Computed properties of CoAgAs4 (P21/c)

The starting structure is that of PdAs2 (Pa-3), with Pd replaced by equal parts of Co and Ag in one ordered arrangement.

GPAW relaxed the cell in PBE, with GPAW's PBE PAW data sets, plane waves to 650 eV, Gaussian smearing of 0.1 eV. A copy was also relaxed with the machine-learned potential PET-OMat-S.

Computing times, on virtual CPUs of a shared server
Method | k-points | One run
PBE (GPAW) | 5×5×5 | 2.3 min on 6 CPUs
PET-OMat-S | n/a | under 1 s on 1 CPU
One run is the wall time to compute the 12-atom cell from scratch, at fixed geometry with those k-points, plus any analysis of its bands, orbitals and charges, which differs between methods.

The density of states is a broadened average over interpolated bands, and can be 20% or more from the value at the Fermi level itself. The properties listed below are for a state with no moment on Co.

Monoclinic, P21/c (No. 14), with a = 6.041 Å, b = 5.995 Å, c = 5.990 Å, β = 90.3°
Co 2d (1/2, 0, 1/2)
As 4e (0.409, 0.369, 0.368), 4e (0.859, 0.392, 0.102)
Ag 2a (0, 0, 0)

Property | PBE | PET-OMat-S
Formation energy (eV/atom) | −0.022 | −0.014
Volume per atom (Å³) | 18.08 | 17.99
Bulk modulus (GPa) | n/a | 94
Density of states within 0.4 eV of E_F (states/eV per atom) | 0.46 | n/a
Highest phonon at Γ (cm⁻¹) | n/a | 270

It has no band gap in PBE, and the states at the Fermi level are mainly As p and Co d.

At 0 K, local-orbital PBEsol in the program CP2K finds no imaginary vibration at the zone centre.